Computed properties of Ti2MnFeIr2Al2 (P-4m2)

This crystal was derived from Hf2MnFeIr2Al2 (P-4m2) by replacing Hf by Ti.

How was it computed?
We optimised the atoms and lattice with plane-wave PBEsol in VASP, keeping the symmetry. We then ran the hybrid HSE06 (our DFT code) on the result.

Computing times, on virtual CPUs of a shared AMD EPYC server
Method | k-points | One run
PBEsol (VASP) | 9×9×6 | not given
SCAN+rVV10 (VASP) | 9×9×6 | not given
r2SCAN+rVV10 (our DFT code) | 9×9×6 | 94 s on 1 CPU
HSE06 (our DFT code) | 7×7×5 | 75 s on 8 CPUs
PBEsol+DMFT (w2dynamics) | 10×10×8 | not given
One run is the wall time to compute the 8-atom cell from scratch, at fixed geometry with those k-points, plus any analysis of its bands, orbitals and charges, which differs between methods. DMFT's k-points and times are for primitive cells, which can have fewer atoms, and one run covers its bands and all the iterations of its loop.

The formation energy's elemental references include antiferromagnetic fcc Mn. The anisotropy is the energy with the spins across an axis, as a mean over such directions, less that with them along it. Here that axis is the crystal's main axis of symmetry. It is the spin-orbit part alone, with no dipolar or shape energy, for a perfectly ordered crystal at 0 K, from the magnetic force theorem on a finer k-mesh than the one listed (in the first method, 15×15×11). In tests on 17 metals, PBEsol gave the measured sign for 16, but came within a factor of two for only 10. HSE06 tends to make a metal's bands too wide and its moments too large, so a GGA is often nearer to measurement. Bulk Ti2MnFeIr2Al2 was computed with parallel spins. At its relaxed geometry under PBEsol, the lower of two antiparallel starts ends within 15 meV per magnetic atom, so the true order is left open. A review of the runs doubts the spin moment per atom and formation energy from HSE06 (our DFT code), as the run may have ended in a false, metastable or unconverged electronic or spin state.

Where are the atoms?
The crystal is tetragonal (P-4m2). Its primitive cell in JSON:
{"lattice_angstrom": [[4.2043, 0.0, 0.0], [0.0, 4.2043, 0.0], [0.0, 0.0, 5.9311]], "species": ["Al", "Al", "Mn", "Fe", "Ti", "Ti", "Ir", "Ir"], "fractional": [[0.0, 0.5, 0.7486], [0.5, 0.0, 0.2514], [0.0, 0.0, 0.0], [0.5, 0.5, 0.5], [0.0, 0.5, 0.2503], [0.5, 0.0, 0.7497], [0.5, 0.5, 0.0], [0.0, 0.0, 0.5]]}

What is known of its stability?
At 0 K, PBEsol in our DFT code finds no imaginary vibration at the zone centre.

What does the calculation predict?
Formation energy (eV/atom): PBEsol gives −0.769
Spin moment per atom (μB): PBEsol gives 0.11, HSE06 gives 0.12
Volume per atom (Å³): PBEsol gives 13.10
Magnetocrystalline anisotropy (positive for an easy axis), in meV/atom: PBEsol gives −0.031

It has no band gap in PBEsol. It has none in HSE06 either. r2SCAN+rVV10 in our DFT code disagrees on the spin moment per atom, giving 0.51 μB. Dynamical mean-field theory (PBEsol+DMFT in w2dynamics; U = 6.6 eV and J = 0.82 eV on Fe d; U = 6 eV and J = 0.76 eV on Mn d; U = 3.7 eV and J = 0.57 eV on Ti d) describes the paramagnet at 600 K. Such results depend on U and J. The paramagnet is a metal whose quasiparticles are damped, so its mass enhancement is rough. It has a mass enhancement of 1.8 and unscreened d moments of up to 1.1 μB.